Relaxed structures: AgRhO2

Films of AgRhO2 with (10-10) faces were cut to different thicknesses. Each has the bulk's composition, and bare surfaces. Indices refer to the conventional cell of the ordered crystal (P63/mmc). The in-plane lattice was held at the bulk's, and all atoms relaxed.

AgRhO2 (P63/mmc), relaxed in PBEsol (Quantum ESPRESSO):
{"group": "P6_3/mmc", "cell": {"a": 3.056, "c": 12.415}, "sites": [["Ag", "2c", "1/3", "2/3", 0.25], ["O", "4f", "1/3", "2/3", 0.0809], ["Rh", "2a", 0, 0, 0]]}

The (10-10) surface of AgRhO2 (P63/mmc), 5.3 Å film, relaxed in PBEsol (Quantum ESPRESSO):
16
Lattice="3.0561 0 0 0 12.4145 0 0 0 17.4084" pbc="T T F"
O 0 1.054 6.569
Ag 0 3.104 6.624
O 0 5.154 6.569
Rh 1.528 0.112 7.378
Rh 1.528 6.095 7.378
O 0 7.173 8.205
O 0 11.449 8.205
Ag 0 9.311 8.391
Ag 1.528 3.104 9.017
O 1.528 0.965 9.203
O 1.528 5.242 9.203
Rh 0 6.32 10.031
Rh 0 12.302 10.031
O 1.528 7.261 10.84
Ag 1.528 9.311 10.784
O 1.528 11.361 10.84

The (10-10) surface of AgRhO2 (P63/mmc), 7.9 Å film, relaxed in PBEsol (Quantum ESPRESSO):
24
Lattice="3.0561 0 0 0 12.4145 0 0 0 20.0534" pbc="T T F"
O 0 1.043 6.579
O 0 5.164 6.579
Ag 0 3.104 6.683
Rh 1.528 0.07 7.363
Rh 1.528 6.137 7.363
O 0 7.222 8.244
O 0 11.4 8.244
Ag 0 9.311 8.404
O 1.528 0.953 9.135
Ag 1.528 3.104 9.114
O 1.528 5.254 9.135
Rh 0 0 10.027
Rh 0 6.207 10.027
O 1.528 7.16 10.918
Ag 1.528 9.311 10.939
O 1.528 11.462 10.918
Ag 0 3.104 11.65
O 0 1.014 11.81
O 0 5.193 11.81
Rh 1.528 6.277 12.69
Rh 1.528 12.344 12.69
Ag 0 9.311 13.37
O 0 7.25 13.475
O 0 11.371 13.475

The (10-10) surface of AgRhO2 (P63/mmc), 10.6 Å film, relaxed in PBEsol (Quantum ESPRESSO):
32
Lattice="3.0561 0 0 0 12.4145 0 0 0 22.6984" pbc="T T F"
O 0 1.048 6.586
O 0 5.159 6.586
Ag 0 3.104 6.704
Rh 1.528 0.071 7.361
Rh 1.528 6.136 7.361
O 0 7.233 8.23
O 0 11.389 8.23
Ag 0 9.311 8.379
O 1.528 0.937 9.142
Ag 1.528 3.104 9.143
O 1.528 5.27 9.142
Rh 0 6.245 10.011
Rh 0 12.376 10.011
O 1.528 7.211 10.929
O 1.528 11.41 10.929
Ag 1.528 9.311 10.967
Ag 0 3.104 11.732
O 0 1.004 11.77
O 0 5.203 11.77
Rh 1.528 0.038 12.687
Rh 1.528 6.169 12.687
O 0 7.144 13.557
Ag 0 9.311 13.556
O 0 11.478 13.557
Ag 1.528 3.104 14.319
O 1.528 1.026 14.468
O 1.528 5.181 14.468
Rh 0 6.278 15.338
Rh 0 12.343 15.338
Ag 1.528 9.311 15.994
O 1.528 7.255 16.112
O 1.528 11.367 16.112

The (10-10) surface of AgRhO2 (P63/mmc), 13.2 Å film, relaxed in PBEsol (Quantum ESPRESSO):
40
Lattice="3.0561 0 0 0 12.4145 0 0 0 25.3434" pbc="T T F"
O 0 1.049 6.584
O 0 5.158 6.584
Ag 0 3.104 6.706
Rh 1.528 0.074 7.359
Rh 1.528 6.133 7.359
O 0 7.231 8.225
O 0 11.391 8.225
Ag 0 9.311 8.368
O 1.528 0.939 9.142
Ag 1.528 3.104 9.146
O 1.528 5.268 9.142
Rh 0 6.246 10.007
Rh 0 12.376 10.007
O 1.528 7.222 10.917
Ag 1.528 9.311 10.946
O 1.528 11.4 10.917
O 0 0.993 11.775
Ag 0 3.104 11.754
O 0 5.214 11.775
Rh 1.528 0 12.672
Rh 1.528 6.207 12.672
O 0 7.201 13.568
Ag 0 9.311 13.59
O 0 11.421 13.568
O 1.528 1.014 14.427
Ag 1.528 3.104 14.398
O 1.528 5.193 14.427
Rh 0 0.039 15.336
Rh 0 6.169 15.336
O 1.528 7.147 16.201
Ag 1.528 9.311 16.197
O 1.528 11.475 16.201
Ag 0 3.104 16.976
O 0 1.024 17.118
O 0 5.183 17.118
Rh 1.528 6.281 17.985
Rh 1.528 12.341 17.985
Ag 0 9.311 18.637
O 0 7.257 18.759
O 0 11.365 18.759
